Relaxed structures: Sb2S2Te

Hydrostatic pressure was applied to Sb2S2Te. The atoms and the lattice relaxed at each pressure.

Sb2S2Te (I4/mmm), unstable to distortion according to a learned potential, relaxed in PBE+D3(BJ) (VASP):
{"group": "I4/mmm", "cell": {"a": 4.46, "c": 12.362}, "sites": [["S", "4d", 0, 0.5, 0.25], ["Sb", "4e", 0, 0, 0.3659], ["Te", "2a", 0, 0, 0]]}

Sb2S2Te (I4/mmm), at 1.5 GPa, relaxed in r2SCAN (VASP):
{"group": "I4/mmm", "cell": {"a": 4.471, "c": 12.49}, "sites": [["S", "4d", 0, 0.5, 0.25], ["Sb", "4e", 0, 0, 0.3637], ["Te", "2a", 0, 0, 0]]}

Sb2S2Te (I4/mmm), at 1.5 GPa, relaxed in PBE (GPAW):
{"group": "I4/mmm", "cell": {"a": 4.484, "c": 12.471}, "sites": [["S", "4d", 0, 0.5, 0.25], ["Sb", "4e", 0, 0, 0.3649], ["Te", "2a", 0, 0, 0]]}

Sb2S2Te (I4/mmm), at 1.5 GPa, relaxed in PBE+D3(BJ) (VASP):
{"group": "I4/mmm", "cell": {"a": 4.428, "c": 12.236}, "sites": [["S", "4d", 0, 0.5, 0.25], ["Sb", "4e", 0, 0, 0.3671], ["Te", "2a", 0, 0, 0]]}

Sb2S2Te (I4/mmm), at 3 GPa, relaxed in r2SCAN (VASP):
{"group": "I4/mmm", "cell": {"a": 4.441, "c": 12.352}, "sites": [["S", "4d", 0, 0.5, 0.25], ["Sb", "4e", 0, 0, 0.3649], ["Te", "2a", 0, 0, 0]]}

Sb2S2Te (I4/mmm), at 3 GPa, relaxed in PBE+D3(BJ) (VASP):
{"group": "I4/mmm", "cell": {"a": 4.399, "c": 12.134}, "sites": [["S", "4d", 0, 0.5, 0.25], ["Sb", "4e", 0, 0, 0.368], ["Te", "2a", 0, 0, 0]]}

Sb2S2Te (I4/mmm), at 4.5 GPa, relaxed in r2SCAN (VASP):
{"group": "I4/mmm", "cell": {"a": 4.414, "c": 12.237}, "sites": [["S", "4d", 0, 0.5, 0.25], ["Sb", "4e", 0, 0, 0.366], ["Te", "2a", 0, 0, 0]]}

Sb2S2Te (I4/mmm), at 4.5 GPa, relaxed in PBE (GPAW):
{"group": "I4/mmm", "cell": {"a": 4.423, "c": 12.22}, "sites": [["S", "4d", 0, 0.5, 0.25], ["Sb", "4e", 0, 0, 0.3671], ["Te", "2a", 0, 0, 0]]}

Sb2S2Te (I4/mmm), at 4.5 GPa, relaxed in PBE+D3(BJ) (VASP):
{"group": "I4/mmm", "cell": {"a": 4.372, "c": 12.043}, "sites": [["S", "4d", 0, 0.5, 0.25], ["Sb", "4e", 0, 0, 0.3687], ["Te", "2a", 0, 0, 0]]}

Sb2S2Te (I4/mmm), at 6 GPa, relaxed in r2SCAN (VASP):
{"group": "I4/mmm", "cell": {"a": 4.389, "c": 12.139}, "sites": [["S", "4d", 0, 0.5, 0.25], ["Sb", "4e", 0, 0, 0.3669], ["Te", "2a", 0, 0, 0]]}

Sb2S2Te (I4/mmm), at 6 GPa, relaxed in PBE (GPAW):
{"group": "I4/mmm", "cell": {"a": 4.396, "c": 12.125}, "sites": [["S", "4d", 0, 0.5, 0.25], ["Sb", "4e", 0, 0, 0.3679], ["Te", "2a", 0, 0, 0]]}

Sb2S2Te (I4/mmm), at 6 GPa, relaxed in PBE+D3(BJ) (VASP):
{"group": "I4/mmm", "cell": {"a": 4.347, "c": 11.966}, "sites": [["S", "4d", 0, 0.5, 0.25], ["Sb", "4e", 0, 0, 0.3694], ["Te", "2a", 0, 0, 0]]}
